Relaxed structures: Ba2Rh5Ge4

One point defect at a time was put into Ba2Rh5Ge4: Rh-on-Ge antisite; Rh vacancy (site 1 of 3); N interstitial. The perfect cell has 33 atoms. Its lattice was held, and the atoms relaxed.

A neutral Rh-on-Ge antisite in Ba2Rh5Ge4 (Fmmm), 33-atom cell, relaxed in r2SCAN:
33
Lattice="0 -5.2558 -7.069 0 -5.2558 7.069 -8.8203 5.2558 0" pbc="T T T"
Rh -7.347 -2.668 -3.463
Rh -4.413 -2.668 -3.463
Rh -1.443 -2.636 -3.526
Ba -0.016 -5.269 -1.882
Ba -2.924 -0.013 -1.882
Ge -5.88 1.868 -1.947
Ge -3.068 -7.082 -1.767
Ba -5.88 -5.225 -1.822
Ge -5.88 -1.717 -1.839
Ge -8.693 3.43 -1.767
Ge -0.008 -8.746 -1.742
Ge -2.933 -3.49 -1.742
Rh -5.88 0.101 -0.361
Rh -1.502 -7.874 0.019
Rh -2.959 -5.281 0.002
Rh -1.438 -2.618 0.019
Rh -8.802 5.23 0.002
Rh -7.329 -2.568 0.079
Rh -4.431 -2.568 0.079
Rh -7.282 2.592 0.074
Rh -4.479 2.592 0.074
Ge -0.009 -8.787 1.765
Ge -3.014 -7.025 1.823
Ge -2.931 -3.532 1.765
Ge -5.88 -1.324 1.769
Ge -8.746 3.487 1.823
Ba -5.88 -5.275 1.902
Ba -0.042 -5.211 1.855
Ba -2.898 0.044 1.855
Rh -5.88 1.101 2.026
Rh -7.337 -2.535 3.364
Rh -4.423 -2.535 3.364
Rh -1.498 -2.636 3.543

A neutral Rh-on-Ge antisite in Ba2Rh5Ge4 (Fmmm), 33-atom cell, relaxed in PBEsol:
33
Lattice="0 -5.1406 -7.1133 0 -5.1406 7.1133 -8.7125 5.1406 0" pbc="T T T"
Rh -7.246 -2.603 -3.534
Rh -4.37 -2.603 -3.534
Rh -1.434 -2.566 -3.537
Ba -0.014 -5.148 -1.869
Ba -2.89 -0.007 -1.869
Ge -5.808 1.805 -1.941
Ge -3.015 -6.905 -1.78
Ba -5.808 -5.122 -1.816
Ge -8.686 -3.408 -1.77
Ge -2.931 -3.408 -1.77
Ge -5.808 -1.715 -1.844
Ge -8.602 3.376 -1.78
Rh -5.808 0.067 -0.326
Rh -1.471 -7.705 0.007
Rh -2.924 -5.154 -0.007
Rh -1.433 -2.564 0.007
Rh -7.242 -2.525 0.102
Rh -4.375 -2.525 0.102
Rh -7.197 2.53 0.078
Rh -4.42 2.53 0.078
Ge -0.023 -8.609 1.8
Ge -2.949 -6.846 1.827
Ba -0.034 -5.099 1.833
Ge -2.882 -3.468 1.8
Ge -5.808 -1.317 1.804
Ba -2.87 0.041 1.833
Ge -8.667 3.435 1.827
Ba -5.808 -5.156 1.87
Rh -5.808 1.111 2.012
Rh -7.252 -2.486 3.414
Rh -4.365 -2.486 3.414
Rh -1.47 -2.566 3.576
Rh -8.693 -0.014 7.107

A neutral Rh vacancy (site 1 of 3) in Ba2Rh5Ge4 (Fmmm), 33-atom cell, relaxed in r2SCAN:
{"group": "Fmm2", "cell": {"a": 10.512, "b": 17.641, "c": 14.138}, "sites": [["Ba", "4a", 0, 0, 0.3701], ["Ba", "4a", 0, 0, 0.6356], ["Ba", "8c", 0, 0.1652, 0.8708], ["Ba", "8c", 0, 0.1696, 0.136], ["Ge", "8d", 0.1338, 0, 0.1213], ["Ge", "8d", 0.1774, 0, 0.8691], ["Ge", "16e", 0.1676, 0.1734, 0.6251], ["Ge", "16e", 0.1699, 0.1572, 0.3724], ["Rh", "8b", 0.25, 0.25, 0.2579], ["Rh", "8b", 0.25, 0.25, 0.4883], ["Rh", "8c", 0, 0.1687, 0.4971], ["Rh", "16e", 0.2433, 0.0816, 0.2366], ["Rh", "16e", 0.2473, 0.0811, 0.5107]]}

A neutral Rh vacancy (site 1 of 3) in Ba2Rh5Ge4 (Fmmm), 33-atom cell, relaxed in PBEsol:
{"group": "Fmm2", "cell": {"a": 10.281, "b": 17.425, "c": 14.227}, "sites": [["Ba", "4a", 0, 0, 0.3705], ["Ba", "4a", 0, 0, 0.6332], ["Ba", "8c", 0, 0.1667, 0.8709], ["Ba", "8c", 0, 0.169, 0.1326], ["Ge", "8d", 0.1345, 0, 0.1222], ["Ge", "8d", 0.1722, 0, 0.8703], ["Ge", "16e", 0.1676, 0.1569, 0.3719], ["Ge", "16e", 0.1683, 0.1746, 0.6257], ["Rh", "8b", 0.25, 0.25, 0.2594], ["Rh", "8b", 0.25, 0.25, 0.4871], ["Rh", "8c", 0, 0.1685, 0.4988], ["Rh", "16e", 0.2445, 0.0816, 0.2377], ["Rh", "16e", 0.2465, 0.081, 0.5096]]}

A neutral N interstitial in Ba2Rh5Ge4 (Fmmm), 33-atom cell, relaxed in r2SCAN:
34
Lattice="0 -5.2558 -7.069 0 -5.2558 7.069 -8.8203 5.2558 0" pbc="T T T"
Rh -1.442 -2.641 -3.636
Rh -7.36 -2.493 -3.49
Rh -4.343 -2.503 -3.416
Ba -5.851 -5.256 -2.027
Ge -0.052 -8.683 -1.763
Ge -2.799 -7.059 -1.751
Ge -2.799 -3.453 -1.751
Ge -0.052 -1.829 -1.763
Ge -5.892 -1.712 -1.754
Ba -8.8 0 -1.797
Ba -2.907 0 -1.811
Ge -5.892 1.712 -1.754
Rh -5.862 0 -0.057
Rh -2.894 -5.256 -0.039
Rh -4.395 -2.602 -0.01
Rh -4.395 2.602 -0.01
Rh -7.313 -2.606 0.067
Rh -7.313 2.606 0.067
Rh -1.439 -7.882 0.18
Rh -1.439 -2.629 0.18
Ge -2.968 -6.921 1.817
Ba -5.849 -5.256 1.754
Ge -8.77 -3.64 1.811
Ge -2.968 -3.591 1.817
Ge -8.77 3.64 1.811
Ge -5.816 -1.851 1.903
Ba -8.713 0 1.939
Ba -2.985 0 1.925
Ge -5.816 1.851 1.903
N -5.827 0 2.197
Rh -1.442 -2.615 3.433
Rh -7.36 -2.763 3.579
Rh -4.343 -2.753 3.653
Rh -8.809 0 6.981
